Relaxed structures: Gd3S2F4

In Gd3S2F4, every S atom was replaced by O, Se or Te. Each began in the structure of Gd3S2F4, and the atoms and the lattice relaxed within its symmetry.

Gd3S2F4 (I4/mmm), spin-polarized, unstable to distortion according to a learned potential, relaxed in r2SCAN:
{"group": "I4/mmm", "cell": {"a": 3.886, "c": 19.628}, "sites": [["F", "8g", 0, 0.5, 0.0665], ["Gd", "2a", 0, 0, 0], ["Gd", "4e", 0, 0, 0.3357], ["S", "4e", 0, 0, 0.193]]}

Gd3O2F4 (I4/mmm), spin-polarized, relaxed in r2SCAN:
{"group": "I4/mmm", "cell": {"a": 3.533, "c": 18.646}, "sites": [["F", "8g", 0, 0.5, 0.0843], ["Gd", "2a", 0, 0, 0], ["Gd", "4e", 0, 0, 0.3233], ["O", "4e", 0, 0, 0.2039]]}

Gd3Se2F4 (I4/mmm), spin-polarized, unstable to distortion according to a learned potential, relaxed in r2SCAN:
{"group": "I4/mmm", "cell": {"a": 3.968, "c": 20.049}, "sites": [["F", "8g", 0, 0.5, 0.0644], ["Gd", "2a", 0, 0, 0], ["Gd", "4e", 0, 0, 0.3423], ["Se", "4e", 0, 0, 0.1932]]}

Gd3Te2F4 (I4/mmm), spin-polarized, unstable to distortion according to a learned potential, relaxed in r2SCAN:
{"group": "I4/mmm", "cell": {"a": 4.082, "c": 21.13}, "sites": [["F", "8g", 0, 0.5, 0.0604], ["Gd", "2a", 0, 0, 0], ["Gd", "4e", 0, 0, 0.3558], ["Te", "4e", 0, 0, 0.194]]}

Gd3Se2F4 (I4/mmm), held on the lattice of Gd3S2F4, spin-polarized, relaxed in PBEsol:
{"group": "I4/mmm", "cell": {"a": 3.869, "c": 19.342}, "sites": [["F", "8g", 0, 0.5, 0.0665], ["Gd", "2a", 0, 0, 0], ["Gd", "4e", 0, 0, 0.3441], ["Se", "4e", 0, 0, 0.1954]]}

Gd3Se2F4 (I4/mmm), held on the lattice of Gd3S2F4, spin-polarized, relaxed in r2SCAN:
{"group": "I4/mmm", "cell": {"a": 3.886, "c": 19.628}, "sites": [["F", "8g", 0, 0.5, 0.0656], ["Gd", "2a", 0, 0, 0], ["Gd", "4e", 0, 0, 0.343], ["Se", "4e", 0, 0, 0.1942]]}
